Relaxed structures: CrFePtNi

In CrFePtNi, every Ni atom was replaced by Pd or Au. Each began in the structure of CrFePtNi, and the atoms and the lattice relaxed within its symmetry.

CrFePtNi (Pmm2), spin-polarized, relaxed in PBEsol (VASP):
{"group": "Pmm2", "cell": {"a": 2.625, "b": 3.621, "c": 5.105}, "sites": [["Cr", "1a", 0, 0, 0.0224], ["Fe", "1a", 0, 0, 0.4743], ["Ni", "1d", 0.5, 0.5, 0.2524], ["Pt", "1d", 0.5, 0.5, 0.7508]]}

CrFePtNi (Pmm2), spin-polarized, relaxed in rSCAN (VASP):
{"group": "Pmm2", "cell": {"a": 2.706, "b": 3.61, "c": 5.257}, "sites": [["Cr", "1a", 0, 0, 0.0187], ["Fe", "1a", 0, 0, 0.4805], ["Ni", "1d", 0.5, 0.5, 0.2527], ["Pt", "1d", 0.5, 0.5, 0.748]]}

CrFePtPd (Pmm2), spin-polarized, relaxed in rSCAN (VASP):
{"group": "Pmm2", "cell": {"a": 2.798, "b": 3.665, "c": 5.538}, "sites": [["Cr", "1a", 0, 0, 0.999], ["Fe", "1a", 0, 0, 0.5019], ["Pd", "1d", 0.5, 0.5, 0.2522], ["Pt", "1d", 0.5, 0.5, 0.7469]]}

CrFePtAu (Pmm2), spin-polarized, relaxed in rSCAN (VASP):
{"group": "Pmm2", "cell": {"a": 2.836, "b": 3.786, "c": 5.555}, "sites": [["Au", "1d", 0.5, 0.5, 0.2515], ["Cr", "1a", 0, 0, 0.99], ["Fe", "1a", 0, 0, 0.5157], ["Pt", "1d", 0.5, 0.5, 0.7427]]}

CrFePtPd (Pmm2), held on the lattice of CrFePtNi, spin-polarized, relaxed in PBEsol (VASP):
{"group": "Pmm2", "cell": {"a": 2.625, "b": 3.621, "c": 5.105}, "sites": [["Cr", "1a", 0, 0, 0.0002], ["Fe", "1a", 0, 0, 0.4983], ["Pd", "1d", 0.5, 0.5, 0.2509], ["Pt", "1d", 0.5, 0.5, 0.7506]]}

CrFePtPd (Pmm2), held on the lattice of CrFePtNi, spin-polarized, relaxed in rSCAN (VASP):
{"group": "Pmm2", "cell": {"a": 2.706, "b": 3.61, "c": 5.258}, "sites": [["Cr", "1a", 0, 0, 0.001], ["Fe", "1a", 0, 0, 0.4992], ["Pd", "1d", 0.5, 0.5, 0.251], ["Pt", "1d", 0.5, 0.5, 0.7488]]}
